Ga4I7 (R-3m)

Ga4I7 was modelled from In4Br7 (R-3m) by replacing In by Ga, then replacing Br by I.

The geometry is from r2SCAN (VASP, 450 eV cutoff) under symmetry constraints. Values from PBEsol (VASP) and the machine-learned potential PET-OMAD-S follow a separate relaxation.

Computing times, on virtual CPUs of a shared Intel Xeon server
Method | k-points | One run
r2SCAN (VASP) | 3×3×3 | not given
r2SCAN (GPAW) | 3×3×3 | 43 min on 8 CPUs
PBEsol (VASP) | 3×3×3 | not given
SCAN (GPAW) | 3×3×3 | 24 min on 8 CPUs
PET-OMAD-S | n/a | under 1 s on 1 CPU
One run is the wall time to compute the 22-atom cell from scratch, at fixed geometry with those k-points, plus any analysis of its bands, orbitals and charges, which differs between methods.

A machine-learned potential finds that this structure, once disturbed, distorts and gains at least 35 meV per atom. Spin-orbit coupling is left out of the properties listed below, though the crystal holds I. The formation energy's elemental references include the I2 molecule.

data_Ga4I7
_symmetry_space_group_name_H-M 'R-3m'
_symmetry_Int_Tables_number 166
_cell_length_a 8.047
_cell_length_b 8.047
_cell_length_c 47.948
_cell_angle_alpha 90
_cell_angle_beta 90
_cell_angle_gamma 120
loop_
_atom_site_label
_atom_site_fract_x
_atom_site_fract_y
_atom_site_fract_z
I1 0.0086 0.5043 0.132
I2 0.3221 0.1611 0.0564
I3 0 0 0.3486
Ga1 0 0 0.1602
Ga2 0 0 0.2956
Ga3 0 0 0.418
Ga4 0 0 0.5
Ga5 0 0 0

Property | r2SCAN | PBEsol | PET-OMAD-S
Band gap (eV) | 1.09 | 0.72 | n/a
Formation energy (eV/atom) | −0.545 | −0.511 | −0.460
Volume per atom (Å³) | 40.74 | 37.62 | 37.85
Harmonic-mean electron mass (m_e) | 0.424 | 0.293 | n/a
Harmonic-mean hole mass (m_e) | 1.12 | 0.94 | n/a

In r2SCAN the gap is nearly direct; the valence edge is mainly I p; the conduction edge is mainly Ga s and I p.

At 0 K, PET-OMAD-S finds it unstable, with imaginary vibration at the zone centre (down to 32i cm⁻¹).